Relaxed structures: SnSi3O8

One point defect at a time was put into SnSi3O8: O vacancy (next to 3 Si); Si vacancy (site 2 of 2). The perfect cell has 24 atoms. Its lattice was held, and the atoms relaxed.

SnSi3O8 (Cmmm), relaxed in PBEsol+D3(BJ) (SIESTA):
{"group": "Cmmm", "cell": {"a": 6.013, "b": 6.201, "c": 5.709}, "sites": [["O", "4i", 0, 0.3259, 0], ["O", "4j", 0, 0.3045, 0.5], ["O", "8o", 0.205, 0, 0.2787], ["Si", "2d", 0, 0, 0.5], ["Si", "4l", 0, 0.5, 0.262], ["Sn", "2a", 0, 0, 0]]}

A neutral O vacancy (next to 3 Si) in SnSi3O8 (Cmmm), 24-atom cell, relaxed in r2SCAN (VASP):
{"group": "Imm2", "cell": {"a": 6.021, "b": 11.315, "c": 6.212}, "sites": [["O", "2a", 0, 0, 0.3083], ["O", "2a", 0, 0, 0.6957], ["O", "2b", 0, 0.5, 0.7036], ["O", "4d", 0, 0.2466, 0.325], ["O", "4d", 0, 0.2517, 0.675], ["O", "8e", 0.2023, 0.39, 0.0087], ["O", "8e", 0.2045, 0.1101, 0.997], ["Si", "2a", 0, 0, 0.9941], ["Si", "2b", 0, 0.5, 0.9774], ["Si", "4d", 0, 0.1196, 0.5017], ["Si", "4d", 0, 0.3859, 0.4938], ["Sn", "4d", 0, 0.2498, 0.0008]]}

A neutral O vacancy (next to 3 Si) in SnSi3O8 (Cmmm), 24-atom cell, relaxed in PBEsol+D3(BJ) (SIESTA):
{"group": "Imm2", "cell": {"a": 6.013, "b": 11.418, "c": 6.201}, "sites": [["O", "2a", 0, 0, 0.3043], ["O", "2a", 0, 0, 0.694], ["O", "2b", 0, 0.5, 0.295], ["O", "4d", 0, 0.2463, 0.6753], ["O", "4d", 0, 0.2523, 0.327], ["O", "8e", 0.2032, 0.3906, 0.988], ["O", "8e", 0.2052, 0.1093, 0.0048], ["Si", "2a", 0, 0, 0.0047], ["Si", "2b", 0, 0.5, 0.0167], ["Si", "4d", 0, 0.1194, 0.4984], ["Si", "4d", 0, 0.3869, 0.5081], ["Sn", "4d", 0, 0.2497, 0.0011]]}

A neutral Si vacancy (site 2 of 2) in SnSi3O8 (Cmmm), 24-atom cell, spin-polarized, relaxed in r2SCAN (VASP):
{"group": "Immm", "cell": {"a": 6.021, "b": 6.212, "c": 11.315}, "sites": [["O", "4g", 0, 0.3283, 0], ["O", "4h", 0, 0.301, 0.5], ["O", "8l", 0, 0.3223, 0.2426], ["O", "8m", 0.1993, 0, 0.386], ["O", "8m", 0.2305, 0, 0.1141], ["Si", "2c", 0, 0, 0.5], ["Si", "4j", 0, 0.5, 0.1225], ["Si", "4j", 0, 0.5, 0.3699], ["Sn", "4i", 0, 0, 0.236]]}

A neutral Si vacancy (site 2 of 2) in SnSi3O8 (Cmmm), 24-atom cell, spin-polarized, relaxed in PBEsol+D3(BJ) (SIESTA) (doubtful):
{"group": "Immm", "cell": {"a": 6.013, "b": 6.201, "c": 11.418}, "sites": [["O", "4g", 0, 0.3205, 0], ["O", "4h", 0, 0.2995, 0.5], ["O", "8l", 0, 0.3238, 0.2448], ["O", "8m", 0.202, 0, 0.3869], ["O", "8m", 0.2255, 0, 0.1102], ["Si", "2c", 0, 0, 0.5], ["Si", "4j", 0, 0.5, 0.1223], ["Si", "4j", 0, 0.5, 0.3752], ["Sn", "4i", 0, 0, 0.2358]]}
